Relaxed structures: AuIn4

Biaxial strain was applied to AuIn4 in the (001) plane. Positive strain is tensile. The atoms and the rest of the lattice relaxed, so that the only stress is the imposed one.

AuIn4 (Ccce), -1.5% biaxial strain in the (001) plane, relaxed in PBE (VASP):
{"group": "Ccce", "origin": 2, "cell": {"a": 6.331, "b": 12.202, "c": 6.629}, "sites": [["Au", "4b", 0, 0.25, 0.75], ["In", "16i", 0.1694, 0.1177, 0.0747]]}

AuIn4 (Ccce), -0.75% biaxial strain in the (001) plane, relaxed in PBE (VASP):
{"group": "Ccce", "origin": 2, "cell": {"a": 6.379, "b": 12.295, "c": 6.586}, "sites": [["Au", "4b", 0, 0.25, 0.75], ["In", "16i", 0.1711, 0.1176, 0.0745]]}

AuIn4 (Ccce), +0.75% biaxial strain in the (001) plane, relaxed in PBE (VASP):
{"group": "Ccce", "origin": 2, "cell": {"a": 6.475, "b": 12.481, "c": 6.491}, "sites": [["Au", "4b", 0, 0.25, 0.75], ["In", "16i", 0.1744, 0.1174, 0.0739]]}

AuIn4 (Ccce), +1.5% biaxial strain in the (001) plane, relaxed in PBE (VASP):
{"group": "Ccce", "origin": 2, "cell": {"a": 6.523, "b": 12.574, "c": 6.437}, "sites": [["Au", "4b", 0, 0.25, 0.75], ["In", "16i", 0.1761, 0.1171, 0.0733]]}

AuIn4 (Ccce), +1.5% biaxial strain in the (001) plane, other dimensions held, relaxed in PBE (VASP):
{"group": "Ccce", "origin": 2, "cell": {"a": 6.523, "b": 12.574, "c": 6.542}, "sites": [["Au", "4b", 0, 0.25, 0.75], ["In", "16i", 0.1754, 0.118, 0.0737]]}
